Relaxed structures: Ga4PAs2Sb

One point defect at a time was put into Ga4PAs2Sb: P-on-As antisite; As-on-Sb antisite; O interstitial. The perfect cell has 32 atoms. Its lattice was held, and the atoms relaxed.

Ga4PAs2Sb (P-42m), relaxed in HSE06:
{"group": "P-42m", "cell": {"a": 5.746, "c": 5.742}, "sites": [["As", "2e", 0, 0.5, 0], ["Ga", "4n", 0.2626, 0.2626, 0.7534], ["P", "1b", 0.5, 0.5, 0.5], ["Sb", "1c", 0, 0, 0.5]]}

A neutral P-on-As antisite in Ga4PAs2Sb (P-42m), 32-atom cell, relaxed in HSE06:
{"group": "I222", "cell": {"a": 11.484, "b": 11.493, "c": 11.493}, "sites": [["As", "2b", 0, 0.5, 0.5], ["As", "2c", 0, 0, 0.5], ["As", "2d", 0, 0.5, 0], ["As", "8k", 0, 0.2488, 0.2491], ["Ga", "8k", 0.1201, 0.1274, 0.1158], ["Ga", "8k", 0.1234, 0.3683, 0.3807], ["Ga", "8k", 0.1235, 0.3682, 0.881], ["Ga", "8k", 0.1241, 0.1319, 0.6186], ["P", "2a", 0, 0, 0], ["P", "8k", 0.2488, 0.2486, 0], ["Sb", "8k", 0.2494, 0.0002, 0.2495]]}

A neutral P-on-As antisite in Ga4PAs2Sb (P-42m), 32-atom cell, relaxed in PBEsol:
{"group": "I222", "cell": {"a": 11.423, "b": 11.44, "c": 11.44}, "sites": [["As", "2b", 0, 0.5, 0.5], ["As", "2c", 0, 0, 0.5], ["As", "2d", 0, 0.5, 0], ["As", "8k", 0.0001, 0.2487, 0.2491], ["Ga", "8k", 0.12, 0.1274, 0.1155], ["Ga", "8k", 0.1234, 0.3681, 0.3808], ["Ga", "8k", 0.1235, 0.368, 0.8812], ["Ga", "8k", 0.1242, 0.1321, 0.6184], ["P", "2a", 0, 0, 0], ["P", "8k", 0.2488, 0.2485, 0], ["Sb", "8k", 0.2494, 0.0003, 0.2495]]}

A neutral P-on-As antisite in Ga4PAs2Sb (P-42m), 32-atom cell, relaxed in r2SCAN:
{"group": "I222", "cell": {"a": 11.45, "b": 11.47, "c": 11.47}, "sites": [["As", "2b", 0, 0.5, 0.5], ["As", "2c", 0, 0, 0.5], ["As", "2d", 0, 0.5, 0], ["As", "8k", 0, 0.2488, 0.2491], ["Ga", "8k", 0.12, 0.1274, 0.1157], ["Ga", "8k", 0.1234, 0.3682, 0.3807], ["Ga", "8k", 0.1235, 0.3682, 0.881], ["Ga", "8k", 0.124, 0.132, 0.6186], ["P", "2a", 0, 0, 0], ["P", "8k", 0.2488, 0.2486, 0.9999], ["Sb", "8k", 0.2494, 0.0002, 0.2495]]}

A neutral As-on-Sb antisite in Ga4PAs2Sb (P-42m), 32-atom cell, relaxed in HSE06:
{"group": "I-42m", "cell": {"a": 11.493, "c": 11.484}, "sites": [["As", "2a", 0, 0, 0], ["As", "16j", 0.0003, 0.2481, 0.2484], ["Ga", "8i", 0.1249, 0.1249, 0.8791], ["Ga", "8i", 0.1325, 0.1325, 0.3735], ["Ga", "16j", 0.1315, 0.3678, 0.6277], ["P", "8i", 0.2479, 0.2479, 0.0004], ["Sb", "2b", 0, 0, 0.5], ["Sb", "4c", 0, 0.5, 0]]}

A neutral As-on-Sb antisite in Ga4PAs2Sb (P-42m), 32-atom cell, relaxed in PBEsol:
{"group": "I-42m", "cell": {"a": 11.44, "c": 11.423}, "sites": [["As", "2a", 0, 0, 0], ["As", "16j", 0.0003, 0.2481, 0.2484], ["Ga", "8i", 0.1249, 0.1249, 0.8792], ["Ga", "8i", 0.1327, 0.1327, 0.3736], ["Ga", "16j", 0.1316, 0.3676, 0.6278], ["P", "8i", 0.2478, 0.2478, 0.0004], ["Sb", "2b", 0, 0, 0.5], ["Sb", "4c", 0, 0.5, 0]]}

A neutral As-on-Sb antisite in Ga4PAs2Sb (P-42m), 32-atom cell, relaxed in r2SCAN:
{"group": "I-42m", "cell": {"a": 11.47, "c": 11.45}, "sites": [["As", "2a", 0, 0, 0], ["As", "16j", 0.0003, 0.2481, 0.2483], ["Ga", "8i", 0.1248, 0.1248, 0.8792], ["Ga", "8i", 0.1326, 0.1326, 0.3734], ["Ga", "16j", 0.1315, 0.3678, 0.6278], ["P", "8i", 0.2479, 0.2479, 0.0005], ["Sb", "2b", 0, 0, 0.5], ["Sb", "4c", 0, 0.5, 0]]}

A neutral O interstitial in Ga4PAs2Sb (P-42m), 32-atom cell, relaxed in HSE06:
33
Lattice="5.7463 5.7463 5.7419 -5.7463 5.7463 5.7419 -5.7463 -5.7463 5.7419" pbc="T T T"
P -2.839 2.852 2.86
Ga -4.231 -1.504 4.328
Ga -1.479 1.499 4.314
Ga -4.224 4.177 4.281
Ga 1.231 4.515 4.631
As -2.806 5.632 5.635
As -5.692 -2.911 5.739
As -2.825 -0.032 5.732
As -5.713 2.842 5.739
As -0.041 2.832 5.832
As 2.94 5.778 5.802
Ga -4.191 1.476 7.157
Ga -1.521 4.198 7.195
Sb -5.812 0.089 8.603
P -2.86 2.852 8.622
P 2.856 2.904 8.605
Sb 0.032 5.726 8.586
Sb -5.688 5.753 8.6
O -3.808 -2.202 8.974
Ga -7.292 1.563 10.033
Ga -4.19 4.233 10.048
Ga -1.475 1.504 10.055
Ga -1.452 7.209 10.06
As -5.658 2.83 11.416
As -2.828 5.721 11.484
Ga -9.894 1.344 12.747
Ga -7.132 4.175 12.797
Ga -4.186 1.51 12.912
Ga -1.455 4.204 12.907
Ga -4.202 7.223 12.913
Ga -1.459 9.962 12.92
P -8.428 2.647 14.097
Sb -5.735 5.708 14.341

A neutral O interstitial in Ga4PAs2Sb (P-42m), 32-atom cell, relaxed in PBEsol:
33
Lattice="5.7198 5.7198 5.7117 -5.7198 5.7198 5.7117 -5.7198 -5.7198 5.7117" pbc="T T T"
P -2.824 2.831 2.84
Ga -4.219 -1.486 4.307
Ga -1.47 1.498 4.295
Ga -4.206 4.145 4.252
Ga 1.22 4.499 4.61
As -2.779 5.588 5.589
As -5.656 -2.9 5.715
As -2.804 -0.034 5.703
As -5.68 2.826 5.718
As -0.032 2.814 5.81
As 2.944 5.738 5.764
Ga -4.158 1.468 7.121
Ga -1.509 4.177 7.163
Sb 0.019 5.72 8.545
Sb -5.789 0.103 8.559
P -2.845 2.841 8.581
P 2.835 2.903 8.562
Sb -5.653 5.734 8.559
O -3.879 -2.204 8.866
Ga -1.463 1.507 10.004
Ga -7.267 1.573 9.986
Ga -4.167 4.214 10
Ga -1.465 7.198 10.018
As -5.628 2.816 11.361
As -2.806 5.688 11.431
Ga -9.835 1.318 12.663
Ga -7.098 4.153 12.739
Ga -4.157 1.492 12.835
Ga -1.439 4.177 12.848
Ga -4.17 7.187 12.85
Ga -1.442 9.914 12.862
P -8.407 2.636 14.019
Sb -5.706 5.685 14.269

A neutral O interstitial in Ga4PAs2Sb (P-42m), 32-atom cell, relaxed in r2SCAN:
33
Lattice="5.735 5.735 5.7249 -5.735 5.735 5.7249 -5.735 -5.735 5.7249" pbc="T T T"
P -2.832 2.842 2.849
Ga -4.224 -1.498 4.317
Ga -1.475 1.498 4.304
Ga -4.214 4.164 4.266
Ga 1.226 4.508 4.617
As -2.798 5.615 5.614
As -5.677 -2.906 5.725
As -2.818 -0.033 5.717
As -5.699 2.837 5.724
As -0.037 2.827 5.816
As 2.938 5.76 5.779
Ga -4.178 1.474 7.136
Ga -1.515 4.19 7.175
Sb -5.803 0.094 8.576
P -2.852 2.847 8.598
P 2.849 2.901 8.581
Sb -5.672 5.744 8.576
Sb 0.028 5.722 8.564
O -3.835 -2.208 8.927
Ga -1.469 1.504 10.027
Ga -7.28 1.565 10.007
Ga -4.18 4.223 10.021
Ga -1.455 7.203 10.034
As -5.646 2.826 11.385
As -2.821 5.708 11.451
Ga -9.869 1.335 12.704
Ga -7.119 4.166 12.763
Ga -4.175 1.502 12.87
Ga -1.45 4.193 12.871
Ga -4.19 7.209 12.875
Ga -1.453 9.943 12.883
P -8.417 2.642 14.054
Sb -5.722 5.697 14.3
